Relaxed structures: HfW2O8

In HfW2O8, every Hf atom was replaced by Ti or Zr. Each began in the structure of HfW2O8, and the atoms and the lattice relaxed within its symmetry.

HfW2O8 (P-3m1), relaxed in HSE06+D3 (VASP):
{"group": "P-3m1", "cell": {"a": 5.844, "c": 6.191}, "sites": [["Hf", "1a", 0, 0, 0], ["O", "2d", "1/3", "2/3", 0.5638], ["O", "6i", 0.1664, 0.3327, 0.189], ["W", "2d", "1/3", "2/3", 0.286]]}

HfW2O8 (P-3m1), relaxed in rVV10 (our DFT code) (doubtful: it relaxed to a cell whose proportions differ from the given one's by over 8%):
{"group": "P-3m1", "cell": {"a": 5.958, "c": 5.745}, "sites": [["Hf", "1a", 0, 0, 0], ["O", "2d", "1/3", "2/3", 0.6086], ["O", "6i", 0.1664, 0.3327, 0.2051], ["W", "2d", "1/3", "2/3", 0.3047]]}

HfW2O8 (P-3m1), relaxed in r2SCAN+D3(BJ) (our DFT code):
{"group": "P-3m1", "cell": {"a": 5.87, "c": 5.878}, "sites": [["Hf", "1a", 0, 0, 0], ["O", "2d", "1/3", "2/3", 0.5909], ["O", "6i", 0.1665, 0.333, 0.1993], ["W", "2d", "1/3", "2/3", 0.298]]}

HfW2O8 (P-3m1), relaxed in LDA (VASP) (doubtful: it relaxed to a cell whose proportions differ from the given one's by over 8%):
{"group": "P-3m1", "cell": {"a": 5.85, "c": 5.675}, "sites": [["Hf", "1a", 0, 0, 0], ["O", "2d", "1/3", "2/3", 0.61], ["O", "6i", 0.1651, 0.3303, 0.2039], ["W", "2d", "1/3", "2/3", 0.3046]]}

HfW2O8 (P-3m1), relaxed in r2SCAN+rVV10 (our DFT code) (doubtful: it relaxed to a cell whose proportions differ from the given one's by over 8%):
{"group": "P-3m1", "cell": {"a": 5.896, "c": 5.618}, "sites": [["Hf", "1a", 0, 0, 0], ["O", "2d", "1/3", "2/3", 0.6128], ["O", "6i", 0.1665, 0.333, 0.2066], ["W", "2d", "1/3", "2/3", 0.3063]]}

TiW2O8 (P-3m1), unstable to distortion according to a learned potential, relaxed in rVV10 (our DFT code):
{"group": "P-3m1", "cell": {"a": 5.734, "c": 5.92}, "sites": [["O", "2d", "1/3", "2/3", 0.586], ["O", "6i", 0.1607, 0.3214, 0.1903], ["Ti", "1a", 0, 0, 0], ["W", "2d", "1/3", "2/3", 0.2905]]}

TiW2O8 (P-3m1), unstable to distortion according to a learned potential, relaxed in r2SCAN+D3(BJ) (our DFT code):
{"group": "P-3m1", "cell": {"a": 5.661, "c": 5.933}, "sites": [["O", "2d", "1/3", "2/3", 0.5785], ["O", "6i", 0.161, 0.3219, 0.1881], ["Ti", "1a", 0, 0, 0], ["W", "2d", "1/3", "2/3", 0.2878]]}

TiW2O8 (P-3m1), unstable to distortion according to a learned potential, relaxed in r2SCAN+rVV10 (our DFT code):
{"group": "P-3m1", "cell": {"a": 5.667, "c": 5.845}, "sites": [["O", "2d", "1/3", "2/3", 0.5859], ["O", "6i", 0.1609, 0.3218, 0.1905], ["Ti", "1a", 0, 0, 0], ["W", "2d", "1/3", "2/3", 0.2907]]}

ZrW2O8 (P-3m1), unstable to distortion according to a learned potential, relaxed in r2SCAN+D3(BJ) (our DFT code):
{"group": "P-3m1", "cell": {"a": 5.905, "c": 5.833}, "sites": [["O", "2d", "1/3", "2/3", 0.5955], ["O", "6i", 0.1673, 0.3346, 0.2016], ["W", "2d", "1/3", "2/3", 0.3004], ["Zr", "1a", 0, 0, 0]]}

ZrW2O8 (P-3m1), unstable to distortion according to a learned potential, relaxed in r2SCAN+rVV10 (our DFT code) (doubtful: it relaxed to a cell whose proportions differ from the given one's by over 8%):
{"group": "P-3m1", "cell": {"a": 5.953, "c": 5.429}, "sites": [["O", "2d", "1/3", "2/3", 0.6299], ["O", "6i", 0.1674, 0.3349, 0.2129], ["W", "2d", "1/3", "2/3", 0.3129], ["Zr", "1a", 0, 0, 0]]}

TiW2O8 (P-3m1), held on the lattice of HfW2O8, relaxed in HSE06+D3 (VASP):
{"group": "P-3m1", "cell": {"a": 5.844, "c": 6.191}, "sites": [["O", "2d", "1/3", "2/3", 0.5384], ["O", "6i", 0.1633, 0.3265, 0.1717], ["Ti", "1a", 0, 0, 0], ["W", "2d", "1/3", "2/3", 0.2618]]}

TiW2O8 (P-3m1), held on the lattice of HfW2O8, relaxed in rVV10 (our DFT code) (doubtful: it relaxed to a cell whose proportions differ from the given one's by over 8%):
{"group": "P-3m1", "cell": {"a": 5.958, "c": 5.746}, "sites": [["O", "2d", "1/3", "2/3", 0.5814], ["O", "6i", 0.1634, 0.3268, 0.1854], ["Ti", "1a", 0, 0, 0], ["W", "2d", "1/3", "2/3", 0.2783]]}

TiW2O8 (P-3m1), held on the lattice of HfW2O8, relaxed in r2SCAN+D3(BJ) (our DFT code):
{"group": "P-3m1", "cell": {"a": 5.872, "c": 5.869}, "sites": [["O", "2d", "1/3", "2/3", 0.5648], ["O", "6i", 0.1635, 0.327, 0.1805], ["Ti", "1a", 0, 0, 0], ["W", "2d", "1/3", "2/3", 0.2724]]}

TiW2O8 (P-3m1), held on the lattice of HfW2O8, relaxed in r2SCAN+rVV10 (our DFT code) (doubtful: it relaxed to a cell whose proportions differ from the given one's by over 8%):
{"group": "P-3m1", "cell": {"a": 5.896, "c": 5.618}, "sites": [["O", "2d", "1/3", "2/3", 0.5854], ["O", "6i", 0.1636, 0.3272, 0.1868], ["Ti", "1a", 0, 0, 0], ["W", "2d", "1/3", "2/3", 0.2797]]}
